Relaxed structures: AlBiFe2O6

A uniaxial stress strained AlBiFe2O6 along [0001]. Positive strain is tensile. Indices refer to the conventional cell of the ordered crystal (R3). The atoms and the rest of the lattice relaxed, so that the only stress is the imposed one.

AlBiFe2O6 (R3), -3% uniaxial strain along [0001], spin-polarized, relaxed in PBEsol (VASP):
{"group": "R3", "cell": {"a": 5.24, "c": 13.441}, "sites": [["Al", "3a", 0, 0, 0.0167], ["Bi", "3a", 0, 0, 0.492], ["Fe", "3a", 0, 0, 0.2274], ["Fe", "3a", 0, 0, 0.7157], ["O", "9b", 0.0022, 0.3264, 0.6211], ["O", "9b", 0.0972, 0.7343, 0.7796]]}

AlBiFe2O6 (R3), -1.5% uniaxial strain along [0001], spin-polarized, relaxed in PBEsol (VASP):
{"group": "R3", "cell": {"a": 5.219, "c": 13.649}, "sites": [["Al", "3a", 0, 0, 0.9826], ["Bi", "3a", 0, 0, 0.5066], ["Fe", "3a", 0, 0, 0.2854], ["Fe", "3a", 0, 0, 0.7727], ["O", "9b", 0.0087, 0.3394, 0.0453], ["O", "9b", 0.0287, 0.5984, 0.5543]]}

AlBiFe2O6 (R3), +3% uniaxial strain along [0001], spin-polarized, relaxed in PBEsol (VASP):
{"group": "R3", "cell": {"a": 5.158, "c": 14.273}, "sites": [["Al", "3a", 0, 0, 0.9802], ["Bi", "3a", 0, 0, 0.5035], ["Fe", "3a", 0, 0, 0.2889], ["Fe", "3a", 0, 0, 0.7717], ["O", "9b", 0.007, 0.3368, 0.0444], ["O", "9b", 0.0258, 0.599, 0.5562]]}

AlBiFe2O6 (R3), +3% uniaxial strain along [0001], other dimensions held, spin-polarized, relaxed in PBEsol (VASP):
{"group": "R3", "cell": {"a": 5.198, "c": 14.273}, "sites": [["Al", "3a", 0, 0, 0.0197], ["Bi", "3a", 0, 0, 0.4971], ["Fe", "3a", 0, 0, 0.2286], ["Fe", "3a", 0, 0, 0.7122], ["O", "9b", 0.0031, 0.3301, 0.622], ["O", "9b", 0.0922, 0.7322, 0.7768]]}
